Relaxed structures: TaNbP2

One point defect at a time was put into TaNbP2: P vacancy (next to 2 Nb and 4 Ta); Nb-on-P antisite (next to 2 Nb and 4 Ta). The perfect cell has 36 atoms. Its lattice was held, and the atoms relaxed.

A neutral P vacancy (next to 2 Nb and 4 Ta) in TaNbP2 (Imm2), 36-atom cell, relaxed in PBE (VASP):
{"group": "Imm2", "cell": {"a": 10.0, "b": 10.04, "c": 11.423}, "sites": [["Nb", "2a", 0, 0, 0.9181], ["Nb", "4c", 0.1684, 0.5, 0.4162], ["Nb", "4d", 0, 0.3334, 0.9172], ["Nb", "8e", 0.1662, 0.1668, 0.4165], ["P", "2a", 0, 0, 0.3338], ["P", "4c", 0.1649, 0.5, 0.832], ["P", "4c", 0.1691, 0, 0.0837], ["P", "4d", 0, 0.1704, 0.584], ["P", "4d", 0, 0.3371, 0.3366], ["P", "8e", 0.1673, 0.333, 0.0846], ["P", "8e", 0.1675, 0.1672, 0.8331], ["Ta", "2b", 0, 0.5, 0.1668], ["Ta", "4c", 0.165, 0, 0.6668], ["Ta", "4d", 0, 0.1662, 0.1665], ["Ta", "8e", 0.167, 0.3329, 0.6668]]}

A neutral Nb-on-P antisite (next to 2 Nb and 4 Ta) in TaNbP2 (Imm2), 36-atom cell, relaxed in PBE (VASP):
{"group": "Imm2", "cell": {"a": 10.0, "b": 10.04, "c": 11.423}, "sites": [["Nb", "2a", 0, 0, 0.9162], ["Nb", "2b", 0, 0.5, 0.6553], ["Nb", "4c", 0.1659, 0.5, 0.4227], ["Nb", "4d", 0, 0.3381, 0.906], ["Nb", "8e", 0.1655, 0.1677, 0.415], ["P", "2a", 0, 0, 0.3321], ["P", "4c", 0.1636, 0, 0.0824], ["P", "4c", 0.1753, 0.5, 0.8273], ["P", "4d", 0, 0.171, 0.5841], ["P", "4d", 0, 0.3377, 0.3371], ["P", "8e", 0.1601, 0.341, 0.076], ["P", "8e", 0.1685, 0.1629, 0.8347], ["Ta", "2b", 0, 0.5, 0.1658], ["Ta", "4c", 0.1667, 0, 0.6642], ["Ta", "4d", 0, 0.1692, 0.1652], ["Ta", "8e", 0.1864, 0.3196, 0.6657]]}
